Relaxed structures: Ag4TeO5

Films of Ag4TeO5 with (001) faces were cut to different thicknesses. Each has the bulk's composition, and bare surfaces. Indices refer to the conventional cell of the ordered crystal (I4/m). The in-plane lattice was held at the bulk's, and all atoms relaxed.

The (001) surface of Ag4TeO5 (I4/m), 3.9 Å film, relaxed in r2SCAN:
20
Lattice="8.3948 0 0 0 8.3948 0 0 0 14.9502" pbc="T T F"
O 4.648 2.374 6.289
O 2.374 3.747 6.289
O 6.021 4.648 6.289
O 3.747 6.021 6.289
O 0 0 6.407
Te 4.197 4.197 6.723
Ag 2.87 1.143 6.77
Ag 7.252 2.87 6.77
Ag 1.143 5.525 6.77
Ag 5.525 7.252 6.77
Te 0 0 8.228
Ag 5.34 1.327 8.18
Ag 1.327 3.055 8.18
Ag 7.067 5.34 8.18
Ag 3.055 7.067 8.18
O 4.197 4.197 8.543
O 1.823 0.451 8.661
O 7.944 1.823 8.661
O 0.451 6.571 8.661
O 6.571 7.944 8.661

The (001) surface of Ag4TeO5 (I4/m), 3.9 Å film, relaxed in PBEsol:
20
Lattice="8.2939 0 0 0 8.2939 0 0 0 14.9502" pbc="T T F"
O 4.524 2.293 6.22
O 2.293 3.77 6.22
O 6.001 4.524 6.22
O 3.77 6.001 6.22
O 0 0 6.457
Te 4.147 4.147 6.662
Ag 2.808 1.108 6.829
Ag 7.186 2.808 6.829
Ag 1.108 5.486 6.829
Ag 5.486 7.186 6.829
Ag 5.255 1.339 8.121
Ag 1.339 3.039 8.121
Ag 6.955 5.255 8.121
Ag 3.039 6.955 8.121
Te 0 0 8.289
O 4.147 4.147 8.493
O 1.854 0.377 8.73
O 7.916 1.854 8.73
O 0.377 6.44 8.73
O 6.44 7.916 8.73

The (001) surface of Ag4TeO5 (I4/m), 5.9 Å film, relaxed in r2SCAN:
30
Lattice="8.3948 0 0 0 8.3948 0 0 0 16.9003" pbc="T T F"
Ag 2.044 1.492 6.439
Ag 6.903 2.044 6.439
O 4.175 2.302 6.361
O 2.302 4.219 6.361
O 6.093 4.175 6.361
O 4.219 6.093 6.361
Ag 1.492 6.351 6.439
Ag 6.351 6.903 6.439
O 0 0 6.492
Te 4.197 4.197 6.544
Te 0 0 8.45
O 1.941 0.258 8.45
Ag 4.859 1.304 8.45
O 8.137 1.941 8.45
Ag 1.304 3.536 8.45
O 4.197 4.197 8.45
Ag 7.09 4.859 8.45
O 0.258 6.453 8.45
Ag 3.536 7.09 8.45
O 6.453 8.137 8.45
O 0 0 10.408
Te 4.197 4.197 10.356
Ag 2.044 1.492 10.462
Ag 6.903 2.044 10.462
O 4.175 2.302 10.54
O 2.302 4.219 10.54
O 6.093 4.175 10.54
O 4.219 6.093 10.54
Ag 1.492 6.351 10.462
Ag 6.351 6.903 10.462

The (001) surface of Ag4TeO5 (I4/m), 5.9 Å film, relaxed in PBEsol:
30
Lattice="8.2939 0 0 0 8.2939 0 0 0 16.9003" pbc="T T F"
Ag 1.981 1.456 6.431
Ag 6.838 1.981 6.431
O 4.04 2.23 6.373
O 6.063 4.04 6.373
O 2.23 4.254 6.373
O 4.254 6.063 6.373
Ag 1.456 6.313 6.431
Ag 6.313 6.838 6.431
O 0 0 6.462
Te 4.147 4.147 6.528
Te 0 0 8.45
O 1.95 0.257 8.45
Ag 4.793 1.312 8.45
O 8.037 1.95 8.45
Ag 1.312 3.501 8.45
O 4.147 4.147 8.45
Ag 6.982 4.793 8.45
O 0.257 6.344 8.45
Ag 3.501 6.982 8.45
O 6.344 8.037 8.45
O 0 0 10.438
Te 4.147 4.147 10.372
Ag 1.981 1.456 10.469
Ag 6.838 1.981 10.469
O 4.04 2.23 10.528
O 6.063 4.04 10.528
O 2.23 4.254 10.528
O 4.254 6.063 10.528
Ag 1.456 6.313 10.469
Ag 6.313 6.838 10.469
